Computed properties of Al4As2PSb (Pm)

Al4As2PSb was modelled from Al4As3Sb (Pmm2; itself made from In4PAs3 by substitution) by replacing 33.3% of the As by P in an ordered pattern.

We optimised the atoms and lattice with plane-wave PBE in VASP, keeping the symmetry. We then ran G0W0@PBE (VASP) and r2SCAN (GPAW) on the result. For comparison we relaxed it with the machine-learned potential PET-OMAD-S.

Computing times, on virtual CPUs of a shared server
Method | k-points | One run
PBE (VASP) | 6×3×4 | not given
r2SCAN (GPAW) | 6×3×4 | 3.1 min on 4 CPUs
PBEsol0 (VASP) | 3×2×2 | not given
G0W0@PBE (VASP) | 3×2×2 | not given
PET-OMAD-S | n/a | under 1 s on 1 CPU
One run is the wall time to compute the 8-atom cell from scratch, at fixed geometry with those k-points, plus any analysis of its bands, orbitals and charges, which differs between methods.

The G0W0@PBE k-mesh misses a band edge, which was reached by a step of 0.63 eV along the PBE bands. The formation energy's elemental references include orthorhombic P.

The crystal is monoclinic (Pm). Its primitive cell in extended XYZ format, in Å:
8
Lattice="0 0 4.0993 8.2104 0.0018 0 0.0013 5.7849 0" pbc="T T T"
Al 1.938 0.13 0
Al 0.057 2.915 2.05
Al 6.279 0.034 0
Al 4.041 2.7 2.05
P 1.977 1.446 2.05
As 0.04 4.336 0
As 6.225 1.453 2.05
Sb 4.079 4.346 0

Property | Method and value
Band gap (eV) | PBE gives 0.75, G0W0@PBE gives 1.39, r2SCAN gives 1.09
Formation energy (eV/atom) | PBE gives −0.408, PET-OMAD-S gives −0.361
Volume per atom (Å³) | PBE gives 24.34, PET-OMAD-S gives 23.62
Bulk modulus (GPa) | PBE gives 65, PET-OMAD-S gives 65
Harmonic-mean hole mass (m_e) | PBE gives 0.37
Shear modulus (GPa) | PBE gives 38, PET-OMAD-S gives 34

In PBE the valence edge is mainly Sb p. The hybrid PBEsol0 in the program VASP disagrees on the band gap, giving 2.09 eV.

At 0 K, PBE finds no imaginary vibration at the zone centre. Its PBE energy of mixing from Al4As3Sb and Al4P3Sb in the Pmm2 structure is +5 meV/atom.